Relaxed structures: Ta2Mo

In Ta2Mo, every Ta atom was replaced by Ti, Hf or W. Each began in the structure of Ta2Mo, and the atoms and the lattice relaxed within its symmetry.

Ta2Mo (P4/mmm), relaxed in optB88-vdW (VASP):
{"group": "P4/mmm", "cell": {"a": 3.238, "c": 9.873}, "sites": [["Mo", "2h", 0.5, 0.5, 0.1652], ["Ta", "1a", 0, 0, 0], ["Ta", "1d", 0.5, 0.5, 0.5], ["Ta", "2g", 0, 0, 0.3236]]}

Ta2Mo (P4/mmm), relaxed in SCAN (VASP):
{"group": "P4/mmm", "cell": {"a": 3.204, "c": 9.791}, "sites": [["Mo", "2h", 0.5, 0.5, 0.1652], ["Ta", "1a", 0, 0, 0], ["Ta", "1d", 0.5, 0.5, 0.5], ["Ta", "2g", 0, 0, 0.324]]}

Ta2Mo (P4/mmm), relaxed in mBEEF (VASP):
{"group": "P4/mmm", "cell": {"a": 3.196, "c": 9.712}, "sites": [["Mo", "2h", 0.5, 0.5, 0.1659], ["Ta", "1a", 0, 0, 0], ["Ta", "1d", 0.5, 0.5, 0.5], ["Ta", "2g", 0, 0, 0.3245]]}

Ti2Mo (P4/mmm), relaxed in r2SCAN (our DFT code):
{"group": "P4/mmm", "cell": {"a": 3.197, "c": 9.564}, "sites": [["Mo", "2h", 0.5, 0.5, 0.1692], ["Ti", "1a", 0, 0, 0], ["Ti", "1d", 0.5, 0.5, 0.5], ["Ti", "2g", 0, 0, 0.3145]]}

Ti2Mo (P4/mmm), relaxed in PBEsol (our DFT code):
{"group": "P4/mmm", "cell": {"a": 3.159, "c": 9.492}, "sites": [["Mo", "2h", 0.5, 0.5, 0.1688], ["Ti", "1a", 0, 0, 0], ["Ti", "1d", 0.5, 0.5, 0.5], ["Ti", "2g", 0, 0, 0.3163]]}

Ti2Mo (P4/mmm), relaxed in SCAN (VASP):
{"group": "P4/mmm", "cell": {"a": 3.188, "c": 9.573}, "sites": [["Mo", "2h", 0.5, 0.5, 0.1685], ["Ti", "1a", 0, 0, 0], ["Ti", "1d", 0.5, 0.5, 0.5], ["Ti", "2g", 0, 0, 0.3137]]}

Ti2Mo (P4/mmm), relaxed in mBEEF (VASP):
{"group": "P4/mmm", "cell": {"a": 3.171, "c": 9.562}, "sites": [["Mo", "2h", 0.5, 0.5, 0.169], ["Ti", "1a", 0, 0, 0], ["Ti", "1d", 0.5, 0.5, 0.5], ["Ti", "2g", 0, 0, 0.3144]]}

Ti2Mo (P4/mmm), relaxed in HSE06 (our DFT code):
{"group": "P4/mmm", "cell": {"a": 3.213, "c": 9.455}, "sites": [["Mo", "2h", 0.5, 0.5, 0.1712], ["Ti", "1a", 0, 0, 0], ["Ti", "1d", 0.5, 0.5, 0.5], ["Ti", "2g", 0, 0, 0.3111]]}

Hf2Mo (P4/mmm), relaxed in PBEsol (our DFT code):
{"group": "P4/mmm", "cell": {"a": 3.322, "c": 10.322}, "sites": [["Hf", "1a", 0, 0, 0], ["Hf", "1d", 0.5, 0.5, 0.5], ["Hf", "2g", 0, 0, 0.307], ["Mo", "2h", 0.5, 0.5, 0.164]]}

Hf2Mo (P4/mmm), relaxed in SCAN (VASP):
{"group": "P4/mmm", "cell": {"a": 3.332, "c": 10.295}, "sites": [["Hf", "1a", 0, 0, 0], ["Hf", "1d", 0.5, 0.5, 0.5], ["Hf", "2g", 0, 0, 0.3061], ["Mo", "2h", 0.5, 0.5, 0.1658]]}

Hf2Mo (P4/mmm), relaxed in mBEEF (VASP):
{"group": "P4/mmm", "cell": {"a": 3.319, "c": 10.277}, "sites": [["Hf", "1a", 0, 0, 0], ["Hf", "1d", 0.5, 0.5, 0.5], ["Hf", "2g", 0, 0, 0.3057], ["Mo", "2h", 0.5, 0.5, 0.1653]]}

Hf2Mo (P4/mmm), relaxed in HSE06 (our DFT code):
{"group": "P4/mmm", "cell": {"a": 3.388, "c": 10.342}, "sites": [["Hf", "1a", 0, 0, 0], ["Hf", "1d", 0.5, 0.5, 0.5], ["Hf", "2g", 0, 0, 0.3014], ["Mo", "2h", 0.5, 0.5, 0.1654]]}

W2Mo (P4/mmm), relaxed in r2SCAN (our DFT code):
{"group": "P4/mmm", "cell": {"a": 3.16, "c": 9.499}, "sites": [["Mo", "2h", 0.5, 0.5, 0.1663], ["W", "1a", 0, 0, 0], ["W", "1d", 0.5, 0.5, 0.5], ["W", "2g", 0, 0, 0.3327]]}

W2Mo (P4/mmm), relaxed in PBEsol (our DFT code):
{"group": "P4/mmm", "cell": {"a": 3.145, "c": 9.441}, "sites": [["Mo", "2h", 0.5, 0.5, 0.1661], ["W", "1a", 0, 0, 0], ["W", "1d", 0.5, 0.5, 0.5], ["W", "2g", 0, 0, 0.3326]]}

W2Mo (P4/mmm), relaxed in optB88-vdW (VASP):
{"group": "P4/mmm", "cell": {"a": 3.171, "c": 9.516}, "sites": [["Mo", "2h", 0.5, 0.5, 0.1662], ["W", "1a", 0, 0, 0], ["W", "1d", 0.5, 0.5, 0.5], ["W", "2g", 0, 0, 0.3329]]}

W2Mo (P4/mmm), relaxed in SCAN (VASP):
{"group": "P4/mmm", "cell": {"a": 3.15, "c": 9.456}, "sites": [["Mo", "2h", 0.5, 0.5, 0.1666], ["W", "1a", 0, 0, 0], ["W", "1d", 0.5, 0.5, 0.5], ["W", "2g", 0, 0, 0.3333]]}

W2Mo (P4/mmm), relaxed in mBEEF (VASP):
{"group": "P4/mmm", "cell": {"a": 3.132, "c": 9.409}, "sites": [["Mo", "2h", 0.5, 0.5, 0.1665], ["W", "1a", 0, 0, 0], ["W", "1d", 0.5, 0.5, 0.5], ["W", "2g", 0, 0, 0.3332]]}

W2Mo (P4/mmm), relaxed in HSE06 (our DFT code):
{"group": "P4/mmm", "cell": {"a": 3.153, "c": 9.466}, "sites": [["Mo", "2h", 0.5, 0.5, 0.1663], ["W", "1a", 0, 0, 0], ["W", "1d", 0.5, 0.5, 0.5], ["W", "2g", 0, 0, 0.3324]]}

Hf2Mo (P4/mmm), held on the lattice of Ta2Mo, relaxed in r2SCAN (our DFT code):
{"group": "P4/mmm", "cell": {"a": 3.228, "c": 9.847}, "sites": [["Hf", "1a", 0, 0, 0], ["Hf", "1d", 0.5, 0.5, 0.5], ["Hf", "2g", 0, 0, 0.3124], ["Mo", "2h", 0.5, 0.5, 0.1654]]}

Hf2Mo (P4/mmm), held on the lattice of Ta2Mo, relaxed in PBEsol (our DFT code):
{"group": "P4/mmm", "cell": {"a": 3.207, "c": 9.773}, "sites": [["Hf", "1a", 0, 0, 0], ["Hf", "1d", 0.5, 0.5, 0.5], ["Hf", "2g", 0, 0, 0.3139], ["Mo", "2h", 0.5, 0.5, 0.1647]]}

Hf2Mo (P4/mmm), held on the lattice of Ta2Mo, relaxed in SCAN (VASP):
{"group": "P4/mmm", "cell": {"a": 3.204, "c": 9.796}, "sites": [["Hf", "1a", 0, 0, 0], ["Hf", "1d", 0.5, 0.5, 0.5], ["Hf", "2g", 0, 0, 0.3135], ["Mo", "2h", 0.5, 0.5, 0.166]]}

Hf2Mo (P4/mmm), held on the lattice of Ta2Mo, relaxed in mBEEF (VASP):
{"group": "P4/mmm", "cell": {"a": 3.196, "c": 9.712}, "sites": [["Hf", "1a", 0, 0, 0], ["Hf", "1d", 0.5, 0.5, 0.5], ["Hf", "2g", 0, 0, 0.3138], ["Mo", "2h", 0.5, 0.5, 0.1659]]}

Hf2Mo (P4/mmm), held on the lattice of Ta2Mo, relaxed in HSE06 (our DFT code):
{"group": "P4/mmm", "cell": {"a": 3.223, "c": 9.867}, "sites": [["Hf", "1a", 0, 0, 0], ["Hf", "1d", 0.5, 0.5, 0.5], ["Hf", "2g", 0, 0, 0.3097], ["Mo", "2h", 0.5, 0.5, 0.1656]]}
